Relaxed structures: Sn2Pt2S3Se5

In Sn2Pt2S3Se5, a fraction x of the Pt atoms was replaced by W. Every composition used one cell of 12 atoms with 2 of these sites, and the atoms and the lattice relaxed.

Sn2Pt2S3Se5 (Pm), relaxed in optPBE-vdW (VASP):
{"group": "Pm", "cell": {"a": 6.001, "b": 3.774, "c": 12.984, "beta": 91.38}, "sites": [["Pt", "1a", 0.0006, 0, 0.0012], ["Pt", "1b", 0.9947, 0.5, 0.7519], ["S", "1a", 0.2388, 0, 0.1539], ["S", "1b", 0.7626, 0.5, 0.5965], ["S", "1b", 0.7881, 0.5, 0.069], ["Se", "1a", 0.2326, 0, 0.6823], ["Se", "1a", 0.7287, 0, 0.3258], ["Se", "1a", 0.7713, 0, 0.8339], ["Se", "1b", 0.2197, 0.5, 0.9194], ["Se", "1b", 0.2668, 0.5, 0.4202], ["Sn", "1a", 0.9853, 0, 0.5013], ["Sn", "1b", 0.0108, 0.5, 0.2445]]}

Sn2Pt2S3Se5 (Pm), relaxed in r2SCAN+rVV10 (our DFT code):
{"group": "Pm", "cell": {"a": 5.907, "b": 3.706, "c": 12.749, "beta": 91.14}, "sites": [["Pt", "1a", 0.0014, 0, 0.0011], ["Pt", "1b", 0.994, 0.5, 0.7519], ["S", "1a", 0.241, 0, 0.1544], ["S", "1b", 0.7606, 0.5, 0.5959], ["S", "1b", 0.7875, 0.5, 0.0702], ["Se", "1a", 0.232, 0, 0.681], ["Se", "1a", 0.7305, 0, 0.3259], ["Se", "1a", 0.7705, 0, 0.8346], ["Se", "1b", 0.2208, 0.5, 0.9187], ["Se", "1b", 0.2653, 0.5, 0.4203], ["Sn", "1a", 0.9843, 0, 0.5013], ["Sn", "1b", 0.012, 0.5, 0.2447]]}

Sn2PtWS3Se5 (Pm), unstable to distortion according to a learned potential, relaxed in optPBE-vdW (VASP):
{"group": "Pm", "cell": {"a": 5.854, "b": 3.698, "c": 13.762, "beta": 92.85}, "sites": [["Pt", "1b", 0.9971, 0.5, 0.7488], ["S", "1a", 0.275, 0, 0.1254], ["S", "1b", 0.7471, 0.5, 0.6026], ["S", "1b", 0.7846, 0.5, 0.0562], ["Se", "1a", 0.2371, 0, 0.6807], ["Se", "1a", 0.7033, 0, 0.3395], ["Se", "1a", 0.7717, 0, 0.8297], ["Se", "1b", 0.2439, 0.5, 0.9054], ["Se", "1b", 0.2575, 0.5, 0.4362], ["Sn", "1a", 0.9719, 0, 0.5101], ["Sn", "1b", 0.9894, 0.5, 0.2619], ["W", "1a", 0.0214, 0, 0.0034]]}

Sn2PtWS3Se5 (Pm), unstable to distortion according to a learned potential, relaxed in r2SCAN+rVV10 (our DFT code) (doubtful: it relaxed to a cell whose proportions differ from the given one's by over 8%):
{"group": "Pm", "cell": {"a": 5.933, "b": 3.648, "c": 13.024, "beta": 92.26}, "sites": [["Pt", "1b", 0.0006, 0.5, 0.7504], ["S", "1a", 0.2328, 0, 0.1524], ["S", "1b", 0.7546, 0.5, 0.6011], ["S", "1b", 0.7935, 0.5, 0.0598], ["Se", "1a", 0.2351, 0, 0.678], ["Se", "1a", 0.7045, 0, 0.3336], ["Se", "1a", 0.7771, 0, 0.833], ["Se", "1b", 0.2465, 0.5, 0.4245], ["Se", "1b", 0.2632, 0.5, 0.9089], ["Sn", "1a", 0.976, 0, 0.5063], ["Sn", "1b", 0.9735, 0.5, 0.2507], ["W", "1a", 0.0426, 0, 0.0013]]}

Sn2W2S3Se5 (Pm), relaxed in rVV10 (our DFT code):
{"group": "Pm", "cell": {"a": 6.274, "b": 3.557, "c": 12.631, "beta": 91.25}, "sites": [["S", "1a", 0.2331, 0, 0.144], ["S", "1b", 0.7644, 0.5, 0.6087], ["S", "1b", 0.791, 0.5, 0.0587], ["Se", "1a", 0.2318, 0, 0.6885], ["Se", "1a", 0.7103, 0, 0.8279], ["Se", "1a", 0.727, 0, 0.327], ["Se", "1b", 0.2609, 0.5, 0.4189], ["Se", "1b", 0.2917, 0.5, 0.9259], ["Sn", "1a", 0.9777, 0, 0.5074], ["Sn", "1b", 0.0111, 0.5, 0.2388], ["W", "1a", 0.0089, 0, 0.9694], ["W", "1b", 0.992, 0.5, 0.7848]]}

Sn2W2S3Se5 (Pm), relaxed in optPBE-vdW (VASP):
{"group": "Pm", "cell": {"a": 6.49, "b": 3.538, "c": 12.571, "beta": 91.33}, "sites": [["S", "1a", 0.2229, 0, 0.144], ["S", "1b", 0.7753, 0.5, 0.6084], ["S", "1b", 0.7968, 0.5, 0.0581], ["Se", "1a", 0.2248, 0, 0.6897], ["Se", "1a", 0.7185, 0, 0.828], ["Se", "1a", 0.7375, 0, 0.3282], ["Se", "1b", 0.2524, 0.5, 0.4178], ["Se", "1b", 0.2817, 0.5, 0.9256], ["Sn", "1a", 0.9832, 0, 0.5079], ["Sn", "1b", 0.0076, 0.5, 0.2384], ["W", "1a", 0.0082, 0, 0.969], ["W", "1b", 0.9913, 0.5, 0.785]]}

Sn2W2S3Se5 (Pm), relaxed in r2SCAN+rVV10 (our DFT code):
{"group": "Pm", "cell": {"a": 6.323, "b": 3.499, "c": 12.376, "beta": 90.63}, "sites": [["S", "1a", 0.2252, 0, 0.1452], ["S", "1b", 0.7729, 0.5, 0.607], ["S", "1b", 0.7936, 0.5, 0.0609], ["Se", "1a", 0.2275, 0, 0.6869], ["Se", "1a", 0.7167, 0, 0.8291], ["Se", "1a", 0.7369, 0, 0.329], ["Se", "1b", 0.2527, 0.5, 0.4172], ["Se", "1b", 0.284, 0.5, 0.9245], ["Sn", "1a", 0.9837, 0, 0.5071], ["Sn", "1b", 0.0069, 0.5, 0.2393], ["W", "1a", 0.0083, 0, 0.9692], ["W", "1b", 0.9917, 0.5, 0.7847]]}
